Crystal record: NaAgSe (F-43m)

The starting structure is a calculated one from the Open Quantum Materials Database.

Method
The geometry is from r2SCAN (VASP, 520 eV cutoff) under symmetry constraints. Values from the hybrid HSE06 (VASP) follow a separate relaxation.

Computing times, on virtual CPUs of a shared Intel Xeon server
Method | k-points | One run
r2SCAN (VASP) | 7×7×7 | not given
TASK (GPAW) | 7×7×7 | 47 s on 2 CPUs
rSCAN (GPAW) | 7×7×7 | 50 s on 2 CPUs
B3PW91 (VASP) | 4×4×4 | not given
HSE06 (VASP) | 4×4×4 | not given
One run is the wall time to compute the 3-atom cell from scratch, at fixed geometry with those k-points, plus any analysis of its bands, orbitals and charges, which differs between methods. Semilocal runs correct the energies, forces and stresses of B3PW91 (VASP) and HSE06 (VASP) for a coarse k-mesh, and a single run's time leaves them out.

A mobility here is the drift mobility that phonons alone allow, with no impurities, defects or alloy disorder; a Hall mobility can be 0.6 to 2 times that. It is from the Boltzmann equation at the r2SCAN geometry, with bands fitted to a separate HSE06 run and spin–orbit coupling added. The phonons and couplings are PBEsol's, as the program for them takes no meta-GGA. The phonons are adjusted to match the speeds of sound and zone-centre vibrations of r2SCAN (VASP), and PBEsol's permittivity is lowered by a rule tuned to measured ones. In tests with r2SCAN the mobility was 0.7 to 1.2 times the highest measured one for the purest crystals (Si, Ge, GaAs and InP). Across 33 crystals this ratio was typically 1.3, as it was with PBEsol, and between 0.8 and 5 in four cases out of five. A change of under about 10% can be numerical. The HSE06 k-mesh is coarse, which can put its gap about 0.1 eV off.

Structure
data_NaAgSe
_symmetry_space_group_name_H-M 'F-43m'
_symmetry_Int_Tables_number 216
_cell_length_a 6.498
_cell_length_b 6.498
_cell_length_c 6.498
_cell_angle_alpha 90
_cell_angle_beta 90
_cell_angle_gamma 90
loop_
_atom_site_label
_atom_site_fract_x
_atom_site_fract_y
_atom_site_fract_z
Na1 0 0 0
Se1 0.25 0.25 0.25
Ag1 0 0 0.5

Stability
At 0 K, r2SCAN finds no imaginary vibration at the zone centre.

Properties
Method | Band gap (eV) | Formation energy (eV/atom) | Volume per atom (Å³) | Electron mobility at 300 K (mean over directions), in cm²/(V s)
r2SCAN | 0.53 | −0.697 | 22.87 | 324
HSE06 | 1.09 | −0.696 | 23.24 | n/a

In r2SCAN the valence edge is mainly Se p and Ag d; the conduction edge is mainly Ag s and Se s. All-electron LDA in the program FLEUR disagrees on the band gap, giving 0.00 eV. Local-orbital PBEsol in the program PySCF disagrees on the band gap, giving 0.00 eV.